Relaxed structures: MgHf2Pd9

One point defect at a time was put into MgHf2Pd9: Pd vacancy (site 3 of 4); Pd-on-Hf antisite. The perfect cell has 24 atoms. Its lattice was held, and the atoms relaxed.

MgHf2Pd9 (P4/mmm), relaxed in r2SCAN+SOC:
{"group": "P4/mmm", "cell": {"a": 3.97, "c": 11.888}, "sites": [["Hf", "2g", 0, 0, 0.3278], ["Mg", "1a", 0, 0, 0], ["Pd", "1c", 0.5, 0.5, 0], ["Pd", "2e", 0, 0.5, 0.5], ["Pd", "2h", 0.5, 0.5, 0.3348], ["Pd", "4i", 0, 0.5, 0.168]]}

A neutral Pd vacancy (site 3 of 4) in MgHf2Pd9 (P4/mmm), 24-atom cell, relaxed in r2SCAN:
{"group": "I4mm", "cell": {"a": 5.616, "c": 23.779}, "sites": [["Hf", "4b", 0, 0.5, 0.1642], ["Hf", "4b", 0, 0.5, 0.3356], ["Mg", "4b", 0, 0.5, 0.4997], ["Pd", "2a", 0, 0, 0.1688], ["Pd", "2a", 0, 0, 0.499], ["Pd", "2a", 0, 0, 0.6685], ["Pd", "2a", 0, 0, 0.8323], ["Pd", "2a", 0, 0, 0.9991], ["Pd", "8c", 0.2463, 0.2463, 0.4136], ["Pd", "8c", 0.2472, 0.2472, 0.2521], ["Pd", "8c", 0.2499, 0.2499, 0.0845]]}

A neutral Pd vacancy (site 3 of 4) in MgHf2Pd9 (P4/mmm), 24-atom cell, relaxed in PBEsol:
{"group": "I4mm", "cell": {"a": 5.579, "c": 23.623}, "sites": [["Hf", "4b", 0, 0.5, 0.1645], ["Hf", "4b", 0, 0.5, 0.3355], ["Mg", "4b", 0, 0.5, 0.4997], ["Pd", "2a", 0, 0, 0.1686], ["Pd", "2a", 0, 0, 0.4991], ["Pd", "2a", 0, 0, 0.6682], ["Pd", "2a", 0, 0, 0.8325], ["Pd", "2a", 0, 0, 0.9991], ["Pd", "8c", 0.2465, 0.2465, 0.4139], ["Pd", "8c", 0.2475, 0.2475, 0.2519], ["Pd", "8c", 0.2498, 0.2498, 0.0843]]}

A neutral Pd vacancy (site 3 of 4) in MgHf2Pd9 (P4/mmm), 24-atom cell, relaxed in r2SCAN+SOC:
{"group": "I4mm", "cell": {"a": 5.614, "c": 23.776}, "sites": [["Hf", "4b", 0, 0.5, 0.1642], ["Hf", "4b", 0, 0.5, 0.3355], ["Mg", "4b", 0, 0.5, 0.4997], ["Pd", "2a", 0, 0, 0.1688], ["Pd", "2a", 0, 0, 0.499], ["Pd", "2a", 0, 0, 0.6685], ["Pd", "2a", 0, 0, 0.8324], ["Pd", "2a", 0, 0, 0.9991], ["Pd", "8c", 0.2463, 0.2463, 0.4136], ["Pd", "8c", 0.2472, 0.2472, 0.2521], ["Pd", "8c", 0.2499, 0.2499, 0.0844]]}

A neutral Pd-on-Hf antisite in MgHf2Pd9 (P4/mmm), 24-atom cell, relaxed in r2SCAN:
{"group": "I4mm", "cell": {"a": 5.616, "c": 23.779}, "sites": [["Hf", "2a", 0, 0, 0.1672], ["Hf", "2a", 0, 0, 0.3361], ["Hf", "2a", 0, 0, 0.6634], ["Mg", "2a", 0, 0, 0.0008], ["Mg", "2a", 0, 0, 0.4981], ["Pd", "2a", 0, 0, 0.835], ["Pd", "4b", 0, 0.5, 0.0001], ["Pd", "4b", 0, 0.5, 0.1672], ["Pd", "4b", 0, 0.5, 0.3329], ["Pd", "8c", 0.2492, 0.2492, 0.7498], ["Pd", "8c", 0.2497, 0.2497, 0.916], ["Pd", "8c", 0.2497, 0.2497, 0.0839]]}

A neutral Pd-on-Hf antisite in MgHf2Pd9 (P4/mmm), 24-atom cell, relaxed in PBEsol:
{"group": "I4mm", "cell": {"a": 5.579, "c": 23.623}, "sites": [["Hf", "2a", 0, 0, 0.1671], ["Hf", "2a", 0, 0, 0.3357], ["Hf", "2a", 0, 0, 0.6638], ["Mg", "2a", 0, 0, 0.0005], ["Mg", "2a", 0, 0, 0.4983], ["Pd", "2a", 0, 0, 0.835], ["Pd", "4b", 0, 0.5, 0.1671], ["Pd", "4b", 0, 0.5, 0.3331], ["Pd", "4b", 0, 0.5, 0.4999], ["Pd", "8c", 0.2489, 0.2489, 0.7501], ["Pd", "8c", 0.2491, 0.2491, 0.916], ["Pd", "8c", 0.2497, 0.2497, 0.0837]]}

A neutral Pd-on-Hf antisite in MgHf2Pd9 (P4/mmm), 24-atom cell, relaxed in r2SCAN+SOC:
{"group": "I4mm", "cell": {"a": 5.614, "c": 23.776}, "sites": [["Hf", "2a", 0, 0, 0.1672], ["Hf", "2a", 0, 0, 0.3361], ["Hf", "2a", 0, 0, 0.6635], ["Mg", "2a", 0, 0, 0.0007], ["Mg", "2a", 0, 0, 0.4981], ["Pd", "2a", 0, 0, 0.835], ["Pd", "4b", 0, 0.5, 0], ["Pd", "4b", 0, 0.5, 0.1671], ["Pd", "4b", 0, 0.5, 0.3329], ["Pd", "8c", 0.2492, 0.2492, 0.7498], ["Pd", "8c", 0.2497, 0.2497, 0.9161], ["Pd", "8c", 0.2497, 0.2497, 0.0839]]}
